Crystal record: SrLaBiZrO6 (R3)

SrLaBiZrO6 was built from SrBi2ZrO6 (R3) by replacing 50% of the Bi by La in an ordered pattern.

How was it computed?
The geometry is from r2SCAN (VASP, 520 eV cutoff) under symmetry constraints. Values from the hybrid HSE06 (VASP) and PBEsol (VASP) follow a separate relaxation.

Computing times, on virtual CPUs of a shared Intel Xeon server
Method | k-points | One run
r2SCAN (VASP) | 5×5×5 | not given
PBEsol (VASP) | 5×5×5 | not given
MS2 (GPAW) | 5×5×5 | 35 min on 4 CPUs
TASK (VASP) | 5×5×5 | not given
DD-RSH-CAM (VASP) | 3×3×3 | not given
HSE06 (VASP) | 3×3×3 | not given
One run is the wall time to compute the 10-atom cell from scratch, at fixed geometry with those k-points, plus any analysis of its bands, orbitals and charges, which differs between methods. One run of DD-RSH-CAM (VASP) leaves out the run for its permittivity. Semilocal runs correct the energies, forces and stresses of HSE06 (VASP) for a coarse k-mesh, and a single run's time leaves them out.

Spin-orbit coupling is left out of the properties listed below, though the crystal holds Bi. The HSE06 k-mesh is coarse, which can put its gap about 0.05 eV off.

Where are the atoms?
The crystal is trigonal (R3). Its primitive cell in extended XYZ format, in Å:
10
Lattice="3.0346 1.7521 5.0037 -3.0346 1.7521 5.0037 0 -3.5041 5.0037" pbc="T T T"
O -0.619 1.742 8.253
O 1.819 -0.335 8.253
O -1.199 -1.407 8.253
O 0.826 -1.344 5.8
O -1.576 -0.043 5.8
O 0.751 1.387 5.8
Sr 0 0 15.001
Zr 0 0 7.4
La 0 0 11.571
Bi 0 0 4.206

What is known of its stability?
At 0 K, PBEsol finds no imaginary vibration at the zone centre. Its r2SCAN energy of mixing from SrBi2ZrO6 and SrLa2ZrO6 in the R3 structure is −10 meV/atom.

What does the calculation predict?
Band gap (eV): r2SCAN gives 3.76, HSE06 gives 4.58, PBEsol gives 3.27
Formation energy (eV/atom): r2SCAN gives −3.021, HSE06 gives −2.861, PBEsol gives −2.849
Volume per atom (Å³): r2SCAN gives 15.96, HSE06 gives 16.01, PBEsol gives 15.66
Bulk modulus (GPa): r2SCAN gives 87, PBEsol gives 92
Harmonic-mean electron mass (m_e): r2SCAN gives 0.960, PBEsol gives 0.965

In r2SCAN the gap is indirect; the valence edge is mainly O p; the conduction edge is mainly Bi p and Zr d. TASK in the program GPAW has no result, as it didn't converge within the allowed steps.